Relaxed structures: PbSe

The crystal structure of PbSe was changed from rocksalt to Pm-3m, Pnma or zinc blende. The composition was held, and the atoms and the lattice relaxed within each structure's symmetry.

PbSe (Pm-3m), unstable to distortion according to a learned potential, relaxed in rev-vdW-DF2 (VASP):
{"group": "Pm-3m", "cell": {"a": 3.756}, "sites": [["Pb", "1a", 0, 0, 0], ["Se", "1b", 0.5, 0.5, 0.5]]}
